Magnetic moments of Ca2CrSbO5 (Ima2)

The starting structure is that of Ca2MnAlO5 (Ima2), with Mn replaced by Cr, and Al replaced by Sb.

VASP relaxed the atoms and the lattice in PBE+U, with PBE PAW potentials (O, Ca_pv, Cr_pv, Sb), a 520 eV cutoff, Gaussian smearing of 0.05 eV, U = 3.7 eV on Cr d and 4×4×4 k-points along the computed cell's own vectors. r2SCAN was run once at that geometry, with no U, from the same starting spins. Its potential for Cr has the 3p shell in the core. The spins are collinear and spin–orbit coupling is left out, so no moment has an orbital part. An atom's moment is the part within a sphere round it, so the atoms' moments needn't add up to the cell's. In a test, such moments on V to Ni lay typically 0.2 to 0.4 μB from measured ordered moments. In a test, a search of spin orders like the one below ended with antiparallel spins for three in four known antiferromagnets, and with parallel ones for seven in eight ferromagnets.

Computing times, on virtual CPUs of a shared Intel Xeon server
Method | k-points | Work | Runs | Total CPU time
PBE+U (VASP) | 4×4×4 | 1 cell of 18 atoms, relaxed | 6 | 68 min
r2SCAN (VASP) | 4×4×4 | 1 cell of 18 atoms, fixed geometry | 1 | 30 min
A total includes any relaxation, mostly from another method's geometry, and further runs for band edges, spin states, other properties or references, whose cells and meshes can differ.

A machine-learned potential finds that the relaxed structure, once disturbed, distorts and gains about 13 meV per atom or more. The PBE+U formation energy is against the pure elements, each relaxed by the same method but with no U on Cr. It includes the fitted corrections of Wang et al. (2021) that the Materials Project uses: −0.687 eV for each O and −1.999 eV for each Cr. In a test on known compounds, such values lay typically 0.05 eV per atom from measured enthalpies, and over 0.18 in one case of ten. It doesn't show whether the crystal is stable against other compounds.

The crystal is orthorhombic (Ima2). Its 18-atom cell in extended XYZ format, in Å:
18
Lattice="0 0 5.4035 0 5.4818 0 -8.3604 2.7409 2.7018" pbc="T T T"
O -4.18 3.476 2.024
O -4.18 4.746 4.726
O -2.067 5.681 2.741
O -6.293 2.541 5.442
O -2.067 2.541 5.442
O -6.293 5.681 2.741
O -8.226 4.107 4.036
O -0.134 4.116 1.335
O -0.134 4.107 4.036
O -8.226 4.116 6.738
Ca -1.606 5.543 5.325
Ca -6.754 5.543 5.325
Ca -6.754 2.68 2.623
Ca -1.606 2.68 2.623
Cr 0 0 2.689
Cr 0 2.741 5.391
Sb -4.18 2.774 5.45
Sb -4.18 5.448 2.748

Spin moments in μB, in the same order of atoms:
PBE+U: 0.00 0.00 −0.02 −0.02 0.02 0.02 0.00 0.00 0.00 0.00 0.00 0.00 0.00 0.00 2.86 −2.86 0.00 0.00
r2SCAN: 0.00 0.00 −0.01 −0.01 0.01 0.01 0.00 0.00 0.00 0.00 0.00 0.00 0.00 0.00 2.75 −2.75 0.00 0.00

Property | Method and value
Net spin moment of the 18-atom cell | PBE+U gives 0.00 μB, r2SCAN gives 0.00 μB
Formation energy | PBE+U gives −2.574 eV/atom
Volume | PBE+U gives 13.76 Å³ per atom

In PBE+U the state given has antiparallel spins that cancel, and a gap at the computed k-points. Its spins started with sizes of 4 μB on Cr. The crystal was first relaxed from a start with parallel spins, and one other pattern of signs was then tried at that geometry. That lay 74 meV per atom of Cr below the first state, so it was relaxed in its turn and is the one given. The first had parallel spins, with a net moment of 6.00 μB for this cell. An order that wasn't tried may lie lower. The relaxation kept the symmetry of the atoms and their starting spins. Any distortions of under 0.02 Å were then averaged out.